ZrVTi2Si4 (Cmmm)

ZrVTi2Si4 was modelled from ZrTaTi2Si4 (Pmm2; itself made from TiSi by substitution) by rearranging the Zr and Ta atoms into a pattern of space group Cmmm, then replacing Ta by V.

The geometry is from PBEsol (VASP, 500 eV cutoff) under symmetry constraints. Values from the machine-learned potential PET-OMat-S follow a separate relaxation.

Computing times, on virtual CPUs of a shared server
Method | k-points | One run
PBEsol (VASP) | 7×7×10 | 3.8 min on 1 CPU
PET-OMat-S | n/a | under 1 s on 1 CPU
One run is the wall time to compute the 8-atom cell from scratch, at fixed geometry with those k-points, plus any analysis of its bands, orbitals and charges, which differs between methods.

A machine-learned potential finds that this structure, once disturbed, distorts and gains at least 205 meV per atom. The density of states is a broadened average over interpolated bands, and can be 20% or more from the value at the Fermi level itself.

Property | Method and value
Formation energy (eV/atom) | PBEsol gives −0.548, PET-OMat-S gives −0.470
Volume per atom (Å³) | PBEsol gives 14.72, PET-OMat-S gives 15.20
Bulk modulus (GPa) | PET-OMat-S gives 128
Density of states at E_F (states/eV per atom) | PBEsol gives 0.62

It has no band gap in PBEsol, and the states at the Fermi level are mainly Ti d and V d.

At 0 K, PET-OMat-S finds it unstable, with imaginary vibration in a supercell of 64 atoms (down to 64i cm⁻¹).

The crystal is orthorhombic (Cmmm). Its primitive cell in POSCAR format:
ZrVTi2Si4
1.0
3.669 0 -4.3802
3.669 0 4.3802
0 -3.6628 0
Si Ti Zr V
4 2 1 1
Direct
0.2951 0.7443 0.488
0.7557 0.2049 0.488
0.7487 0.7513 0.488
0.302 0.198 0.488
0.0254 0.9746 0.988
0.5254 0.4746 0.988
0.0254 0.4746 0.988
0.5254 0.9746 0.988